PbMgSe2 (P-6m2)

This crystal was modelled from PbCdSe2 (P-6m2; itself made from InSe by substitution) by replacing Cd by Mg.

How was it computed?
We optimised the atoms and lattice with plane-wave PBE+D3(BJ) in VASP, keeping the symmetry.

Computing times, on virtual CPUs of a shared server
Method | k-points | One run
PBE+D3(BJ) (VASP) | 11×11×3 | 3.7 min on 1 CPU
One run is the wall time to compute the 8-atom cell from scratch, at fixed geometry with those k-points, plus any analysis of its bands, orbitals and charges, which differs between methods.

A machine-learned potential finds that this structure, once disturbed, distorts and gains at least 248 meV per atom. The density of states is a broadened average over interpolated bands, and can be 20% or more from the value at the Fermi level itself. The orbitals' densities at the program's own Fermi level add up to more than the PBE+D3(BJ) density of states. Two such values in three are over 10% too low, and some by half.

What does the calculation predict?
Formation energy (eV/atom): PBE+D3(BJ) gives −0.601
Volume per atom (Å³): PBE+D3(BJ) gives 32.66
Density of states at E_F (states/eV per atom): PBE+D3(BJ) gives 0.24

It has no band gap in PBE+D3(BJ), and the states at the Fermi level are mainly Se p.

Where are the atoms?
{"space_group": "P-6m2 (No. 187)", "abc_angstrom": [4.243, 4.243, 16.759], "angles": [90, 90, 120], "sites": [["Se", "2i", 0.6667, 0.3333, 0.3003], ["Se", "2g", 0, 0, 0.109], ["Mg", "2i", 0.6667, 0.3333, 0.1347], ["Pb", "2g", 0, 0, 0.3868]]}